Computed properties of BaWSe3 (Pm-3m)

This crystal was built from BaMoO3 (Pm-3m) by replacing O by Se, then replacing Mo by W.

Structure relaxed by PBEsol in our DFT code. Relaxed separately: the machine-learned potential PET-OMat-S, r2SCAN (VASP) and r2SCAN-L (VASP).

Computing times, on virtual CPUs of a shared AMD EPYC server
Method | k-points | One run
PBEsol (our DFT code) | 8×8×8 | 24 s on 1 CPU
r2SCAN+SOC (VASP) | 8×8×8 | not given
r2SCAN (VASP) | 8×8×8 | not given
r2SCAN-L (VASP) | 8×8×8 | not given
PET-OMat-S | n/a | under 1 s on 1 CPU
One run is the wall time to compute the 5-atom cell from scratch, at fixed geometry with those k-points, plus any analysis of its bands, orbitals and charges, which differs between methods.

A machine-learned potential finds that this structure, once disturbed, distorts and gains at least 95 meV per atom. r2SCAN-L is an orbital-free form of r2SCAN, which takes the density's Laplacian in place of the kinetic energy density. The density of states is a broadened average over interpolated bands, and can be 20% or more from the value at the Fermi level itself.

The crystal is cubic (Pm-3m). Its primitive cell in extended XYZ format, in Å:
5
Lattice="4.9792 0 0 0 4.9792 0 0 0 4.9792" pbc="T T T"
Se 0 2.49 2.49
Se 2.49 0 2.49
Se 2.49 2.49 0
W 2.49 2.49 2.49
Ba 0 0 0

At 0 K, PBEsol finds it unstable, with imaginary vibration at the zone centre (down to 33i cm⁻¹).

Formation energy (eV/atom): PBEsol gives −0.766, PET-OMat-S gives −0.691, r2SCAN gives −0.895, r2SCAN-L gives −0.860
Volume per atom (Å³): PBEsol gives 24.69, PET-OMat-S gives 25.91, r2SCAN gives 25.47, r2SCAN-L gives 25.64
Bulk modulus (GPa): PBEsol gives 86, PET-OMat-S gives 70, r2SCAN gives 84
Density of states at E_F (states/eV per atom): PBEsol gives 0.53, r2SCAN gives 0.52, r2SCAN-L gives 0.57
Shear modulus (GPa): PBEsol gives 29, PET-OMat-S gives 25, r2SCAN gives 28
Debye temperature from elasticity (K): PBEsol gives 227, PET-OMat-S gives 211, r2SCAN gives 224

It has no band gap in PBEsol, and the states at the Fermi level are mainly W d and Se p. The hybrid HSE06 in the program VASP has no result, as it failed a test of convergence.